Trigonal Sn4CdSeTe4 from first principles

This crystal was modelled from Sn4GeSeTe4 (R3m) by replacing Ge by Cd.

We optimised the atoms and lattice with plane-wave r2SCAN, keeping the symmetry. For comparison we relaxed it with the hybrid HSE06, PBEsol and the machine-learned potential SevenNet-0.

Computing times, on virtual CPUs of a shared AMD EPYC server
Method | k-points | One run
r2SCAN | 8×8×8 | 2.9 min on 2 CPUs
PBEsol | 8×8×8 | 3.7 min on 1 CPU
r2SCAN+rVV10 | 8×8×8 | 1.8 min on 2 CPUs
HSE06 | 8×8×8 | 1.9 min on 16 CPUs
HSE12 | 8×8×8 | 3.1 min on 16 CPUs
SevenNet-0 | n/a | under 1 s on 1 CPU
One run is the wall time to compute the 10-atom cell from scratch, at fixed geometry with those k-points, plus any analysis of its bands, orbitals and charges, which differs between methods.

Spin-orbit coupling is left out of the properties listed below, though the crystal holds Te.

data_Sn4CdSeTe4
_symmetry_space_group_name_H-M 'R3m'
_symmetry_Int_Tables_number 160
_cell_length_a 4.414
_cell_length_b 4.414
_cell_length_c 54.742
_cell_angle_alpha 90
_cell_angle_beta 90
_cell_angle_gamma 120
loop_
_atom_site_label
_atom_site_fract_x
_atom_site_fract_y
_atom_site_fract_z
Cd1 0 0 0.8078
Se1 0 0 0.4956
Sn1 0 0 0.0035
Sn2 0 0 0.1977
Sn3 0 0 0.406
Sn4 0 0 0.6007
Te1 0 0 0.1038
Te2 0 0 0.2986
Te3 0 0 0.7012
Te4 0 0 0.8957

Cd has 3 Se at 2.80 and 3 Te at 3.27 Å.

Band gap (eV): r2SCAN gives 0.08, HSE06 gives 0.29, PBEsol gives 0.00
Formation energy (eV/atom): r2SCAN gives −0.318, HSE06 gives −0.319, PBEsol gives −0.313, SevenNet-0 gives −0.348
Volume per atom (Å³): r2SCAN gives 30.79, HSE06 gives 30.82, PBEsol gives 29.21, SevenNet-0 gives 30.83
Highest TO phonon at Γ (cm⁻¹): r2SCAN gives 140, PBEsol gives 135, SevenNet-0 gives 149

At 0 K, r2SCAN finds no imaginary vibration at the zone centre, though SevenNet-0 finds a vibration that is very soft or unstable.